Relaxed structures: Ce2YO3

In Ce2YO3, one Y atom in 4 was replaced by Gd, Lu or Hf. All runs used one cell of 24 atoms, in which the atoms and the lattice relaxed.

Gd substituting for Y in Ce2YO3 (P-3m1), 1 in 4, spin-polarized, relaxed in PBEsol:
{"group": "P-3m1", "cell": {"a": 6.853, "c": 8.52}, "sites": [["Ce", "2d", "1/3", "2/3", 0.1662], ["Ce", "6i", 0.1666, 0.3331, 0.8322], ["Gd", "1b", 0, 0, 0.5], ["O", "1a", 0, 0, 0], ["O", "2d", "1/3", "2/3", 0.6485], ["O", "3e", 0, 0.5, 0], ["O", "6i", 0.1695, 0.339, 0.3489], ["Y", "3f", 0, 0.5, 0.5]]}

Lu substituting for Y in Ce2YO3 (P-3m1), 1 in 4, relaxed in PBEsol:
{"group": "P-3m1", "cell": {"a": 6.815, "c": 8.536}, "sites": [["Ce", "2d", "1/3", "2/3", 0.1693], ["Ce", "6i", 0.1667, 0.3335, 0.8324], ["Lu", "1b", 0, 0, 0.5], ["O", "1a", 0, 0, 0], ["O", "2d", "1/3", "2/3", 0.6484], ["O", "3e", 0, 0.5, 0], ["O", "6i", 0.1625, 0.325, 0.3552], ["Y", "3f", 0, 0.5, 0.5]]}

Hf substituting for Y in Ce2YO3 (P-3m1), 1 in 4, relaxed in PBEsol:
{"group": "P-3m1", "cell": {"a": 6.792, "c": 8.508}, "sites": [["Ce", "2d", "1/3", "2/3", 0.1719], ["Ce", "6i", 0.1664, 0.3327, 0.8314], ["Hf", "1b", 0, 0, 0.5], ["O", "1a", 0, 0, 0], ["O", "2d", "1/3", "2/3", 0.6485], ["O", "3e", 0, 0.5, 0], ["O", "6i", 0.1582, 0.3164, 0.3596], ["Y", "3f", 0, 0.5, 0.5]]}
